Relaxed structures: Co2SbAsS2

Biaxial strain was applied to Co2SbAsS2 in the (001) plane. Positive strain is tensile. The atoms and the rest of the lattice relaxed, so that the only stress is the imposed one.

Co2SbAsS2 (P21), -1.6% biaxial strain in the (001) plane, relaxed in PBE (VASP):
{"group": "P2_1", "cell": {"a": 5.624, "b": 5.629, "c": 5.761, "beta": 90.9}, "sites": [["As", "2a", 0.3783, 0.1239, 0.8749], ["Co", "2a", 0.0073, 0.484, 0.2264], ["Co", "2a", 0.4795, 0.5126, 0.7466], ["S", "2a", 0.123, 0.6244, 0.8804], ["S", "2a", 0.3814, 0.3806, 0.3627], ["Sb", "2a", 0.1276, 0.8745, 0.3793]]}

Co2SbAsS2 (P21), -0.8% biaxial strain in the (001) plane, relaxed in PBE (VASP):
{"group": "P2_1", "cell": {"a": 5.67, "b": 5.674, "c": 5.743, "beta": 90.88}, "sites": [["As", "2a", 0.3782, 0.1237, 0.8742], ["Co", "2a", 0.0069, 0.4843, 0.2266], ["Co", "2a", 0.4798, 0.5123, 0.7465], ["S", "2a", 0.1233, 0.6245, 0.8793], ["S", "2a", 0.3811, 0.381, 0.3626], ["Sb", "2a", 0.1279, 0.8742, 0.3781]]}

Co2SbAsS2 (P21), +0.8% biaxial strain in the (001) plane, relaxed in PBE (VASP):
{"group": "P2_1", "cell": {"a": 5.71, "b": 5.766, "c": 5.762, "beta": 90.84}, "sites": [["As", "2a", 0.1269, 0.8769, 0.6218], ["Co", "2a", 0.2271, 0.0149, 0.0063], ["Co", "2a", 0.2535, 0.4886, 0.5198], ["S", "2a", 0.1227, 0.3756, 0.8762], ["S", "2a", 0.3627, 0.1179, 0.3809], ["Sb", "2a", 0.3757, 0.6261, 0.1285]]}

Co2SbAsS2 (P21), +1.6% biaxial strain in the (001) plane, relaxed in PBE (VASP):
{"group": "P2_1", "cell": {"a": 5.695, "b": 5.812, "c": 5.807, "beta": 90.82}, "sites": [["As", "2a", 0.1274, 0.8773, 0.6218], ["Co", "2a", 0.2273, 0.0145, 0.006], ["Co", "2a", 0.2535, 0.4891, 0.5196], ["S", "2a", 0.1236, 0.3757, 0.876], ["S", "2a", 0.3628, 0.1172, 0.3808], ["Sb", "2a", 0.3746, 0.6262, 0.1288]]}

Co2SbAsS2 (P21), +1.6% biaxial strain in the (001) plane, other dimensions held, relaxed in PBE (VASP):
{"group": "P2_1", "cell": {"a": 5.726, "b": 5.812, "c": 5.807, "beta": 90.87}, "sites": [["As", "2a", 0.1273, 0.8774, 0.6215], ["Co", "2a", 0.2274, 0.0144, 0.0058], ["Co", "2a", 0.2531, 0.4891, 0.5194], ["S", "2a", 0.1232, 0.3759, 0.8763], ["S", "2a", 0.3625, 0.1173, 0.3811], ["Sb", "2a", 0.375, 0.6258, 0.1284]]}
